Orthorhombic HfZr2Ni3Al3 from first principles

This crystal was built from ZrNiAl (P-62m) by replacing 33.3% of the Zr by Hf in an ordered pattern.

We optimised the atoms and lattice with plane-wave PBEsol in VASP, keeping the symmetry. We then ran r2SCAN (VASP) on the result. For comparison we relaxed it with the machine-learned potential PET-OMat-S.

Computing times, on virtual CPUs of a shared server
Method | k-points | One run
PBEsol (VASP) | 6×6×9 | 2.4 min on 4 CPUs
r2SCAN (VASP) | 6×6×9 | 6.8 min on 16 CPUs
PET-OMat-S | n/a | under 1 s on 1 CPU
One run is the wall time to compute the 9-atom cell from scratch, at fixed geometry with those k-points, plus any analysis of its bands, orbitals and charges, which differs between methods.

The density of states is a broadened average over interpolated bands, and can be 20% or more from the value at the Fermi level itself. The properties listed below are for a state with no moment on Ni.

The crystal is orthorhombic, Amm2 (No. 38), with a = 3.458 Å, b = 11.777 Å, c = 6.832 Å. Its sites are Al 2a (0, 0, 0.249), 4d (0, 0.3752, 0.375); Ni 2b (1/2, 0, 0.997), 4d (0, 0.3352, 0.001); Hf 2b (1/2, 0, 0.591); Zr 4e (1/2, 0.2049, 0.205).

Method | Formation energy (eV/atom) | Volume per atom (Å³) | Bulk modulus (GPa) | Density of states within 0.4 eV of E_F (states/eV per atom)
PBEsol | −0.664 | 15.46 | n/a | 0.54
PET-OMat-S | −0.648 | 15.88 | 132 | n/a
r2SCAN | n/a | n/a | n/a | 0.47

It has no band gap in PBEsol, and the states at the Fermi level are mainly Ni d and Zr d.

At 0 K, PET-OMat-S finds it unstable, with imaginary vibration in a supercell of 72 atoms (down to 44i cm⁻¹).